Mg2Cd2Se3Te (P3m1)

The starting structure is that of CdSe (P6_3mc), with 1/2 of the Cd replaced by Mg and 1/4 of the Se replaced by Te in one ordered arrangement.

How was it computed?
Our DFT code relaxed the cell in PBE, with our DFT code's soft PAW datasets, plane waves to 420 eV, Gaussian smearing of 0.02 eV. That geometry also served for the hybrid PBE0 (VASP). A copy was also relaxed with the machine-learned potential SevenNet-0+D3(BJ).

Computing times, on virtual CPUs of a shared Intel Xeon (Granite Rapids) server
Method | k-points | One run
PBE (our DFT code) | 6×6×2 | 58 s on 1 CPU
r2SCAN (our DFT code) | 6×6×2 | 31 s on 1 CPU
PBE0 (VASP) | 4×4×1 | not given
SevenNet-0+D3(BJ) | n/a | under 1 s on 1 CPU
One run is the wall time to compute the 8-atom cell from scratch, at fixed geometry with those k-points, plus any analysis of its bands, orbitals and charges, which differs between methods.

Spin-orbit coupling is left out of the properties listed below, though the crystal holds Te.

What does the calculation predict?
Property | Method and value
Band gap (eV) | PBE gives 0.93, PBE0 gives 2.50
Formation energy (eV/atom) | PBE gives −0.848, SevenNet-0+D3(BJ) gives −0.803
Volume per atom (Å³) | PBE gives 30.06, SevenNet-0+D3(BJ) gives 28.91
Bulk modulus (GPa) | PBE gives 41, SevenNet-0+D3(BJ) gives 47
Harmonic-mean electron mass (m_e) | PBE gives 0.120
Harmonic-mean hole mass (m_e) | PBE gives 0.42

In PBE the gap is direct; the valence edge is mainly Te p; the conduction edge is mainly Cd s and Se s. Local-orbital optB88-vdW in the program CP2K has no result, as it failed a test of convergence.

What is known of its stability?
At 0 K, PBE finds no imaginary vibration at the zone centre.

Where are the atoms?
The crystal is trigonal (P3m1). Its primitive cell in fractional coordinates:
a, b, c = 4.405, 4.405, 14.309 Å; α, β, γ = 90°, 90°, 120°
Mg 0.6667 0.3333 0.5164
Mg 0 0 0.7495
Se 0.6667 0.3333 0.1804
Se 0 0 0.9312
Se 0.6667 0.3333 0.6975
Cd 0 0 0.2421
Cd 0.6667 0.3333 0.9928
Te 0 0 0.4418